Relaxed structures: RuNiCu2

Films of RuNiCu2 with (11-20) faces were cut to different thicknesses. Each has the bulk's composition, and bare surfaces. The in-plane lattice was held at the bulk's, and all atoms relaxed.

RuNiCu2 (R3m), relaxed in PBEsol:
{"group": "R3m", "cell": {"a": 2.569, "c": 24.733}, "sites": [["Cu", "3a", 0, 0, 0.0023], ["Cu", "3a", 0, 0, 0.7512], ["Ni", "3a", 0, 0, 0.4991], ["Ru", "3a", 0, 0, 0.2474]]}

RuNiCu2 (R3m), relaxed in r2SCAN:
{"group": "R3m", "cell": {"a": 2.579, "c": 24.816}, "sites": [["Cu", "3a", 0, 0, 0.0024], ["Cu", "3a", 0, 0, 0.7513], ["Ni", "3a", 0, 0, 0.4991], ["Ru", "3a", 0, 0, 0.2472]]}

The (11-20) surface of RuNiCu2 (R3m), 3.9 Å film, spin-polarized, relaxed in PBEsol:
12
Lattice="8.3765 0 0 -0.7876 4.3785 0 0 0 15.5685" pbc="T T F"
Ni 4.188 0.045 6.631
Ru 1.94 1.078 6.611
Cu 7.962 2.162 6.569
Cu 5.65 3.291 6.582
Cu 6.074 1.117 7.784
Ni 3.83 2.221 7.784
Ru 1.593 3.278 7.784
Cu 7.514 4.313 7.784
Ni 4.188 0.045 8.938
Ru 1.94 1.078 8.957
Cu 7.962 2.162 8.999
Cu 5.65 3.291 8.986

The (11-20) surface of RuNiCu2 (R3m), 3.9 Å film, spin-polarized, relaxed in r2SCAN (doubtful):
12
Lattice="8.4054 -0.0009 0 -0.7908 4.3964 0 0 0 15.5685" pbc="T T F"
Ni 4.246 0.034 6.644
Ru 1.934 1.084 6.588
Cu 7.963 2.192 6.568
Cu 5.675 3.288 6.582
Cu 6.117 1.119 7.784
Ni 3.85 2.195 7.784
Ru 1.562 3.306 7.784
Cu 7.524 4.357 7.784
Ni 4.246 0.034 8.924
Ru 1.934 1.084 8.98
Cu 7.963 2.192 9
Cu 5.675 3.288 8.986

The (11-20) surface of RuNiCu2 (R3m), 5.1 Å film, relaxed in PBEsol:
16
Lattice="8.3765 0 0 -0.7876 4.3785 0 0 0 16.8528" pbc="T T F"
Ru 1.989 1.099 6.628
Cu 7.939 2.161 6.609
Cu 5.653 3.291 6.634
Ni 4.187 0.013 6.653
Cu 6.06 1.106 7.748
Ru 1.546 3.275 7.69
Cu 7.538 4.346 7.728
Ni 3.82 2.224 7.767
Ni 4.214 0.034 9.086
Cu 7.932 2.157 9.125
Cu 5.667 3.295 9.105
Ru 1.94 1.086 9.163
Cu 6.046 1.101 10.219
Ni 3.793 2.202 10.2
Ru 1.595 3.288 10.225
Cu 7.545 4.351 10.243

The (11-20) surface of RuNiCu2 (R3m), 5.1 Å film, relaxed in r2SCAN:
16
Lattice="8.4054 -0.0009 0 -0.7908 4.3964 0 0 0 16.8528" pbc="T T F"
Ni 4.2 0.014 6.648
Ru 2.008 1.108 6.623
Cu 7.961 2.163 6.608
Cu 5.669 3.303 6.63
Cu 6.078 1.109 7.745
Ru 1.552 3.287 7.676
Cu 7.561 4.359 7.722
Ni 3.835 2.238 7.768
Ni 4.23 0.04 9.085
Cu 7.957 2.161 9.131
Cu 5.683 3.307 9.108
Ru 1.947 1.089 9.177
Cu 6.064 1.105 10.222
Ni 3.804 2.212 10.205
Ru 1.612 3.306 10.23
Cu 7.565 4.361 10.245

The (11-20) surface of RuNiCu2 (R3m), 6.4 Å film, spin-polarized, relaxed in PBEsol:
20
Lattice="8.3765 0 0 -0.7876 4.3785 0 0 0 18.137" pbc="T T F"
Ru 1.948 1.086 6.609
Cu 7.929 2.167 6.586
Cu 5.649 3.285 6.632
Ni 4.228 0.031 6.682
Ru 1.565 3.277 7.659
Cu 6.074 1.113 7.788
Ni 3.813 2.201 7.788
Cu 7.529 4.345 7.761
Ni 4.196 0.012 9.069
Ru 1.944 1.1 9.069
Cu 7.95 2.179 9.069
Cu 5.663 3.297 9.069
Cu 6.074 1.113 10.349
Ni 3.813 2.201 10.349
Cu 7.529 4.345 10.376
Ru 1.565 3.277 10.478
Ni 4.228 0.031 11.455
Ru 1.948 1.086 11.528
Cu 5.649 3.285 11.505
Cu 7.929 2.167 11.552

The (11-20) surface of RuNiCu2 (R3m), 6.4 Å film, spin-polarized, relaxed in r2SCAN (doubtful):
20
Lattice="8.4054 -0.0009 0 -0.7908 4.3964 0 0 0 18.137" pbc="T T F"
Ru 1.96 1.103 6.536
Cu 7.956 2.192 6.59
Cu 5.674 3.286 6.629
Ni 4.247 0.014 6.692
Ru 1.55 3.309 7.716
Cu 7.546 4.382 7.738
Cu 6.103 1.112 7.778
Ni 3.843 2.181 7.768
Ni 4.232 0.014 9.069
Ru 1.936 1.089 9.069
Cu 7.946 2.185 9.069
Cu 5.684 3.307 9.069
Cu 6.103 1.112 10.359
Ni 3.843 2.181 10.369
Ru 1.55 3.309 10.421
Cu 7.546 4.382 10.399
Ni 4.247 0.014 11.445
Cu 7.956 2.192 11.547
Cu 5.674 3.286 11.508
Ru 1.96 1.103 11.601

The (11-20) surface of RuNiCu2 (R3m), 7.7 Å film, relaxed in PBEsol:
24
Lattice="8.3765 0 0 -0.7876 4.3785 0 0 0 19.4213" pbc="T T F"
Ru 1.982 1.096 6.616
Cu 7.924 2.15 6.603
Ni 4.216 0.035 6.673
Cu 5.646 3.279 6.658
Ru 1.552 3.277 7.64
Cu 6.064 1.105 7.8
Ni 3.811 2.22 7.826
Cu 7.54 4.342 7.758
Ni 4.202 0.014 9.074
Ru 1.953 1.098 9.114
Cu 7.936 2.171 9.085
Cu 5.666 3.296 9.1
Cu 6.059 1.106 10.321
Ni 3.808 2.203 10.347
Ru 1.559 3.288 10.307
Cu 7.542 4.36 10.336
Ni 4.205 0.031 11.595
Cu 5.67 3.294 11.621
Cu 7.934 2.153 11.663
Ru 1.946 1.088 11.781
Ni 3.823 2.224 12.748
Cu 6.04 1.09 12.763
Ru 1.588 3.285 12.805
Cu 7.53 4.339 12.818

The (11-20) surface of RuNiCu2 (R3m), 7.7 Å film, relaxed in r2SCAN:
24
Lattice="8.4054 -0.0009 0 -0.7908 4.3964 0 0 0 19.4213" pbc="T T F"
Ru 1.994 1.102 6.604
Cu 7.943 2.153 6.594
Ni 4.235 0.036 6.662
Cu 5.663 3.293 6.653
Ru 1.558 3.29 7.611
Cu 6.082 1.109 7.794
Ni 3.821 2.231 7.821
Cu 7.564 4.357 7.753
Ni 4.217 0.012 9.068
Ru 1.969 1.104 9.12
Cu 7.962 2.177 9.082
Cu 5.683 3.308 9.099
Cu 6.078 1.11 10.322
Ru 1.573 3.303 10.301
Cu 7.566 4.375 10.339
Ni 3.821 2.211 10.353
Ni 4.217 0.033 11.601
Cu 5.687 3.307 11.627
Cu 7.96 2.159 11.669
Ru 1.954 1.092 11.81
Cu 6.058 1.094 12.768
Ni 3.84 2.234 12.76
Ru 1.599 3.301 12.817
Cu 7.548 4.351 12.827
